Relaxed structures: Ga2NP

In Ga2NP, one P atom in 9 was replaced by Se or Te. All runs used one cell of 36 atoms, in which the atoms and the lattice relaxed.

Se substituting for P in Ga2NP (P3m1), 1 in 9, relaxed in r2SCAN:
{"group": "R3m", "cell": {"a": 10.598, "c": 17.585}, "sites": [["Ga", "3a", 0, 0, 0.1466], ["Ga", "3a", 0, 0, 0.4906], ["Ga", "3a", 0, 0, 0.8228], ["Ga", "9b", 0.0993, 0.5497, 0.0166], ["Ga", "9b", 0.111, 0.5555, 0.68], ["Ga", "9b", 0.1111, 0.5555, 0.3472], ["Ga", "18c", 0.0017, 0.334, 0.823], ["N", "9b", 0.1105, 0.221, 0.125], ["N", "9b", 0.1106, 0.5553, 0.4587], ["N", "9b", 0.111, 0.5555, 0.1262], ["P", "3a", 0, 0, 0.6252], ["P", "3a", 0, 0, 0.958], ["P", "18c", 0.0002, 0.3328, 0.9579], ["Se", "3a", 0, 0, 0.2898]]}

Se substituting for P in Ga2NP (P3m1), 1 in 9, relaxed in PBEsol:
{"group": "R3m", "cell": {"a": 10.571, "c": 17.574}, "sites": [["Ga", "3a", 0, 0, 0.1464], ["Ga", "3a", 0, 0, 0.4904], ["Ga", "3a", 0, 0, 0.8227], ["Ga", "9b", 0.0994, 0.5497, 0.0167], ["Ga", "9b", 0.111, 0.5555, 0.6802], ["Ga", "9b", 0.1111, 0.2222, 0.6807], ["Ga", "18c", 0.0016, 0.3339, 0.8228], ["N", "9b", 0.1107, 0.2214, 0.1253], ["N", "9b", 0.1107, 0.5554, 0.459], ["N", "9b", 0.111, 0.5555, 0.1265], ["P", "3a", 0, 0, 0.625], ["P", "3a", 0, 0, 0.9578], ["P", "18c", 0.0001, 0.3326, 0.9576], ["Se", "3a", 0, 0, 0.2894]]}

Te substituting for P in Ga2NP (P3m1), 1 in 9, relaxed in r2SCAN:
{"group": "R3m", "cell": {"a": 10.654, "c": 17.675}, "sites": [["Ga", "3a", 0, 0, 0.1394], ["Ga", "3a", 0, 0, 0.4913], ["Ga", "3a", 0, 0, 0.8233], ["Ga", "9b", 0.0908, 0.5454, 0.0194], ["Ga", "9b", 0.1086, 0.5543, 0.6783], ["Ga", "9b", 0.1107, 0.5554, 0.3476], ["Ga", "18c", 0.0023, 0.3348, 0.8234], ["N", "9b", 0.1088, 0.5544, 0.128], ["N", "9b", 0.1098, 0.5549, 0.4591], ["N", "9b", 0.1103, 0.5552, 0.7895], ["P", "3a", 0, 0, 0.6264], ["P", "3a", 0, 0, 0.9585], ["P", "18c", 0.0007, 0.3351, 0.2914], ["Te", "3a", 0, 0, 0.2869]]}

Te substituting for P in Ga2NP (P3m1), 1 in 9, relaxed in PBEsol:
{"group": "R3m", "cell": {"a": 10.624, "c": 17.663}, "sites": [["Ga", "3a", 0, 0, 0.1387], ["Ga", "3a", 0, 0, 0.4912], ["Ga", "3a", 0, 0, 0.8231], ["Ga", "9b", 0.091, 0.5455, 0.0197], ["Ga", "9b", 0.1083, 0.5541, 0.6784], ["Ga", "9b", 0.1107, 0.5554, 0.3479], ["Ga", "18c", 0.0023, 0.3349, 0.8232], ["N", "9b", 0.1091, 0.5546, 0.1284], ["N", "9b", 0.1098, 0.5549, 0.4594], ["N", "9b", 0.11, 0.555, 0.7897], ["P", "3a", 0, 0, 0.6262], ["P", "3a", 0, 0, 0.9584], ["P", "18c", 0.0009, 0.335, 0.2911], ["Te", "3a", 0, 0, 0.2863]]}
